TaWAs2 (Imm2)

The starting structure is that of TaAs (I4_1md), with 1/2 of the Ta replaced by W in one ordered arrangement.

How was it computed?
We optimised the atoms and lattice with plane-wave PBEsol, keeping the symmetry. For comparison we relaxed it with the machine-learned potential PET-OMAD-S.

Computing times, on virtual CPUs of a shared Intel Xeon (Granite Rapids) server
Method | k-points | One run
PBEsol | 10×10×10 | 2.7 min on 1 CPU
r2SCAN | 10×10×10 | 2.3 min on 1 CPU
PET-OMAD-S | n/a | under 1 s on 1 CPU
One run is the wall time to compute the 4-atom cell from scratch, at fixed geometry with those k-points, plus any analysis of its bands, orbitals and charges, which differs between methods.

The plasma energy is the unscreened one, from the bands' slopes on the Fermi surface, which was sampled on a fine grid of its own, and not on the k-mesh. It is not the plasmon's energy, which is shifted by transitions between bands. Among metals that have been measured, Drude fits to optical data mostly come within 10% of such values for simple and noble metals. They are up to about 40% lower for transition metals and their compounds, and lower still for strongly correlated ones. The mean over directions is a root mean square. Spin-orbit coupling can matter with Ta and W: in tests on metals with 5d elements, it lowered the plasma energy by 5% typically and 17% at most. The resistivity is only the part that phonons cause in a perfect, ordered crystal, by the Boltzmann equation with harmonic phonons and no thermal expansion. In tests, half of 39 compounds measured 1.2 to 2 times PBEsol's, in part from their defects. A third measured more, carbides often several times as much, and a few somewhat less. Spin-orbit coupling is left out, and can matter with Ta or W: in tests with Ta, W, Re, Ir and Pt, leaving it out put the resistivity 4 to 36% low. The mean over directions is the inverse of the mean conductivity, and is near a polycrystal's value.

Where are the atoms?
The crystal is orthorhombic (Imm2). Its primitive cell in fractional coordinates:
a, b, c = 3.374, 3.42, 6.184 Å; α, β, γ = 106.05°, 74.17°, 90°
As 0.3299 0.1701 0.3402
As 0.083 0.917 0.834
Ta 0.5007 0.4993 0.9986
W 0.7516 0.7484 0.4968

What does the calculation predict?
Property | PBEsol | PET-OMAD-S
Formation energy (eV/atom) | −0.268 | −0.251
Volume per atom (Å³) | 16.44 | 16.46
Resistivity from phonons at 300 K (mean over directions), in μΩ cm | 23.9 | n/a
Drude plasma energy (mean over directions), in eV | 3.96 | n/a

It has no band gap in PBEsol, and the states at the Fermi level are mainly W d and Ta d.

What is known of its stability?
At 0 K, PBEsol finds no imaginary vibration in a supercell of 108 atoms.